Relaxed structures: W3MoO12

In W3MoO12, one W atom in 6 (site 2 of 3) was replaced by Cr, Nb or Ta. All runs used one cell of 32 atoms, in which the atoms and the lattice relaxed.

W3MoO12 (P4mm), relaxed in PBE (VASP):
{"group": "P4mm", "cell": {"a": 5.348, "c": 8.047}, "sites": [["Mo", "1a", 0, 0, 0.4641], ["O", "1a", 0, 0, 0.2491], ["O", "1a", 0, 0, 0.7473], ["O", "1b", 0.5, 0.5, 0.2535], ["O", "1b", 0.5, 0.5, 0.7529], ["O", "4d", 0.2493, 0.2493, 0.4992], ["O", "4d", 0.2499, 0.2499, 0.0009], ["W", "1a", 0, 0, 0.9649], ["W", "1b", 0.5, 0.5, 0.0343], ["W", "1b", 0.5, 0.5, 0.5335]]}

Cr substituting for W (site 2 of 3) in W3MoO12 (P4mm), 1 in 6, relaxed in PBE (VASP) (doubtful):
{"group": "I4mm", "cell": {"a": 7.487, "c": 16.333}, "sites": [["Cr", "2a", 0, 0, 0.4833], ["Mo", "2a", 0, 0, 0.2274], ["Mo", "2a", 0, 0, 0.7297], ["O", "2a", 0, 0, 0.1224], ["O", "2a", 0, 0, 0.386], ["O", "2a", 0, 0, 0.6256], ["O", "2a", 0, 0, 0.8712], ["O", "4b", 0, 0.5, 0.1256], ["O", "4b", 0, 0.5, 0.3764], ["O", "8d", 0, 0.2438, 0.5019], ["O", "8d", 0, 0.2472, 0.2508], ["O", "8d", 0, 0.2496, 0.9983], ["O", "8d", 0, 0.2506, 0.749], ["W", "2a", 0, 0, 0.9779], ["W", "4b", 0, 0.5, 0.0177], ["W", "4b", 0, 0.5, 0.2686]]}

Nb substituting for W (site 2 of 3) in W3MoO12 (P4mm), 1 in 6, relaxed in PBE (VASP):
{"group": "I4mm", "cell": {"a": 7.593, "c": 16.148}, "sites": [["Mo", "2a", 0, 0, 0.2336], ["Mo", "2a", 0, 0, 0.7329], ["Nb", "2a", 0, 0, 0.4768], ["O", "2a", 0, 0, 0.1257], ["O", "2a", 0, 0, 0.3669], ["O", "2a", 0, 0, 0.6268], ["O", "2a", 0, 0, 0.8759], ["O", "4b", 0, 0.5, 0.1279], ["O", "4b", 0, 0.5, 0.3756], ["O", "8d", 0, 0.2488, 0.0021], ["O", "8d", 0, 0.2491, 0.7507], ["O", "8d", 0, 0.2504, 0.2484], ["O", "8d", 0, 0.2556, 0.4989], ["W", "2a", 0, 0, 0.9843], ["W", "4b", 0, 0.5, 0.0185], ["W", "4b", 0, 0.5, 0.2664]]}

Ta substituting for W (site 2 of 3) in W3MoO12 (P4mm), 1 in 6, relaxed in PBE (VASP):
{"group": "I4mm", "cell": {"a": 7.604, "c": 16.052}, "sites": [["Mo", "2a", 0, 0, 0.2351], ["Mo", "2a", 0, 0, 0.7331], ["O", "2a", 0, 0, 0.126], ["O", "2a", 0, 0, 0.366], ["O", "2a", 0, 0, 0.6257], ["O", "2a", 0, 0, 0.8755], ["O", "4b", 0, 0.5, 0.128], ["O", "4b", 0, 0.5, 0.3759], ["O", "8d", 0, 0.2488, 0.0021], ["O", "8d", 0, 0.2489, 0.7505], ["O", "8d", 0, 0.2509, 0.2483], ["O", "8d", 0, 0.2556, 0.4991], ["Ta", "2a", 0, 0, 0.4788], ["W", "2a", 0, 0, 0.9849], ["W", "4b", 0, 0.5, 0.0177], ["W", "4b", 0, 0.5, 0.2658]]}
